Relaxed structures: BaSnO3

One point defect at a time was put into BaSnO3: Sn vacancy; Ba vacancy. The perfect cell has 40 atoms. Its lattice was held, and the atoms relaxed.

A neutral Sn vacancy in BaSnO3 (Pm-3m), 40-atom cell, spin-polarized, relaxed in PBEsol (Quantum ESPRESSO):
{"group": "Pm-3m", "cell": {"a": 8.263}, "sites": [["Ba", "8g", 0.2408, 0.2408, 0.2408], ["O", "6e", 0, 0, 0.2607], ["O", "6f", 0.2503, 0.5, 0.5], ["O", "12h", 0, 0.2525, 0.5], ["Sn", "1b", 0.5, 0.5, 0.5], ["Sn", "3c", 0, 0.5, 0.5], ["Sn", "3d", 0, 0, 0.5]]}

A neutral Ba vacancy in BaSnO3 (Pm-3m), 40-atom cell, relaxed in PBEsol (Quantum ESPRESSO):
{"group": "Pm-3m", "cell": {"a": 8.263}, "sites": [["Ba", "1b", 0.5, 0.5, 0.5], ["Ba", "3c", 0, 0.5, 0.5], ["Ba", "3d", 0, 0, 0.5], ["O", "12i", 0, 0.2607, 0.2607], ["O", "12j", 0.2515, 0.2515, 0.5], ["Sn", "8g", 0.247, 0.247, 0.247]]}
